Relaxed structures: IrGe

Films of IrGe with (010) faces were cut to different thicknesses. Each has the bulk's composition, and bare surfaces. The in-plane lattice was held at the bulk's, and all atoms relaxed.

The (010) surface of IrGe (Pnma), 3.6 Å film, relaxed in r2SCAN (VASP):
8
Lattice="6.2678 0 0 0 5.57 0 0 0 14.7815" pbc="T T F"
Ge 0 1.392 6.181
Ge 3.134 4.177 6.181
Ir 1.568 0 7.391
Ir 4.7 0 7.391
Ir 1.566 2.785 7.391
Ir 4.701 2.785 7.391
Ge 3.134 1.393 8.601
Ge 0 4.178 8.601

The (010) surface of IrGe (Pnma), 3.6 Å film, relaxed in PBEsol (Quantum ESPRESSO):
8
Lattice="6.2282 0 0 0 5.5491 0 0 0 14.7815" pbc="T T F"
Ge 0 1.391 6.173
Ge 3.114 4.166 6.173
Ir 1.554 0 7.391
Ir 4.674 0 7.391
Ir 1.56 2.775 7.391
Ir 4.668 2.775 7.391
Ge 3.114 1.384 8.609
Ge 0 4.158 8.609

The (010) surface of IrGe (Pnma), 5.3 Å film, relaxed in r2SCAN (VASP):
12
Lattice="6.2678 0 0 0 5.57 0 0 0 16.563" pbc="T T F"
Ir 1.807 2.722 6.52
Ir 1.327 5.507 6.52
Ge 5.88 1.73 6.603
Ge 3.522 4.515 6.603
Ir 4.997 0.008 8.282
Ge 2.521 1.139 8.282
Ir 4.405 2.793 8.282
Ge 0.613 3.924 8.282
Ge 5.88 1.73 9.96
Ir 1.807 2.722 10.043
Ge 3.522 4.515 9.96
Ir 1.327 5.507 10.043

The (010) surface of IrGe (Pnma), 5.3 Å film, relaxed in PBEsol (Quantum ESPRESSO):
12
Lattice="6.2282 0 0 0 5.5491 0 0 0 16.563" pbc="T T F"
Ir 1.81 2.705 6.528
Ir 1.304 5.48 6.528
Ge 5.837 1.73 6.597
Ge 3.505 4.505 6.597
Ir 4.97 0.022 8.282
Ge 2.507 1.12 8.282
Ir 4.372 2.797 8.282
Ge 0.607 3.895 8.282
Ge 5.837 1.73 9.966
Ir 1.81 2.705 10.035
Ge 3.505 4.505 9.966
Ir 1.304 5.48 10.035

The (010) surface of IrGe (Pnma), 7.1 Å film, relaxed in r2SCAN (VASP):
16
Lattice="6.2678 0 0 0 5.57 0 0 0 18.3445" pbc="T T F"
Ge 5.915 1.675 6.471
Ge 3.487 4.46 6.471
Ir 1.831 2.661 6.643
Ir 1.303 5.446 6.643
Ir 4.454 2.736 8.076
Ir 4.948 5.521 8.076
Ge 2.586 1.057 8.351
Ge 0.548 3.842 8.351
Ge 5.72 1.728 9.994
Ge 3.682 4.513 9.994
Ir 1.32 0.049 10.269
Ir 1.814 2.834 10.269
Ir 4.965 0.124 11.701
Ir 4.436 2.909 11.701
Ge 2.781 1.11 11.873
Ge 0.353 3.895 11.873

The (010) surface of IrGe (Pnma), 7.1 Å film, relaxed in PBEsol (Quantum ESPRESSO):
16
Lattice="6.2282 0 0 0 5.5491 0 0 0 18.3445" pbc="T T F"
Ge 5.874 1.718 6.47
Ge 3.469 4.492 6.47
Ir 1.835 2.679 6.666
Ir 1.279 5.454 6.666
Ir 4.413 2.772 8.09
Ir 4.93 5.547 8.09
Ge 2.572 1.066 8.371
Ge 0.543 3.841 8.371
Ge 5.686 1.708 9.973
Ge 3.657 4.483 9.973
Ir 1.298 0.003 10.255
Ir 1.816 2.777 10.255
Ir 4.949 0.095 11.678
Ir 4.393 2.87 11.678
Ge 2.76 1.057 11.874
Ge 0.354 3.831 11.874
